Relaxed structures: Mg3Zn5O8

Biaxial strain was applied to Mg3Zn5O8 in the (010) plane. Positive strain is tensile. Indices refer to the conventional cell of the ordered crystal (Imm2). On the tetragonal axes of the simpler crystal in which Mg and Zn aren't told apart, (010) is of the type {110}. The atoms and the rest of the lattice relaxed, so that the only stress is the imposed one.

Mg3Zn5O8 (Imm2), -0.75% biaxial strain in the (010) plane, relaxed in PBE (VASP):
{"group": "Imm2", "cell": {"a": 6.539, "b": 7.969, "c": 7.842}, "sites": [["Mg", "2a", 0, 0, 0.0701], ["Mg", "2a", 0, 0, 0.4318], ["Mg", "2b", 0, 0.5, 0.9295], ["O", "4c", 0.2488, 0, 0.9329], ["O", "4c", 0.2493, 0.5, 0.0661], ["O", "4d", 0, 0.1786, 0.2501], ["O", "4d", 0, 0.3179, 0.7533], ["Zn", "2b", 0, 0.5, 0.5681], ["Zn", "8e", 0.248, 0.3198, 0.2488]]}

Mg3Zn5O8 (Imm2), +0.75% biaxial strain in the (010) plane, relaxed in PBE (VASP):
{"group": "Imm2", "cell": {"a": 6.638, "b": 7.852, "c": 7.961}, "sites": [["Mg", "2a", 0, 0, 0.0697], ["Mg", "2a", 0, 0, 0.4321], ["Mg", "2b", 0, 0.5, 0.9304], ["O", "4c", 0.2489, 0, 0.9348], ["O", "4c", 0.2495, 0.5, 0.0645], ["O", "4d", 0, 0.18, 0.25], ["O", "4d", 0, 0.3169, 0.7533], ["Zn", "2b", 0, 0.5, 0.5674], ["Zn", "8e", 0.2482, 0.3196, 0.2489]]}

Mg3Zn5O8 (Imm2), +1.5% biaxial strain in the (010) plane, relaxed in PBE (VASP):
{"group": "Imm2", "cell": {"a": 6.687, "b": 7.793, "c": 8.02}, "sites": [["Mg", "2a", 0, 0, 0.0694], ["Mg", "2a", 0, 0, 0.4323], ["Mg", "2b", 0, 0.5, 0.9308], ["O", "4c", 0.2491, 0, 0.9357], ["O", "4c", 0.2496, 0.5, 0.0637], ["O", "4d", 0, 0.1807, 0.2499], ["O", "4d", 0, 0.3163, 0.7533], ["Zn", "2b", 0, 0.5, 0.5671], ["Zn", "8e", 0.2483, 0.3195, 0.2489]]}

Mg3Zn5O8 (Imm2), +1.5% biaxial strain in the (010) plane, other dimensions held, relaxed in PBE (VASP):
{"group": "Imm2", "cell": {"a": 6.687, "b": 7.91, "c": 8.02}, "sites": [["Mg", "2a", 0, 0, 0.0698], ["Mg", "2a", 0, 0, 0.4321], ["Mg", "2b", 0, 0.5, 0.9302], ["O", "4c", 0.2491, 0, 0.9346], ["O", "4c", 0.2495, 0.5, 0.0648], ["O", "4d", 0, 0.18, 0.2499], ["O", "4d", 0, 0.3169, 0.7532], ["Zn", "2b", 0, 0.5, 0.5674], ["Zn", "8e", 0.2482, 0.3198, 0.2489]]}
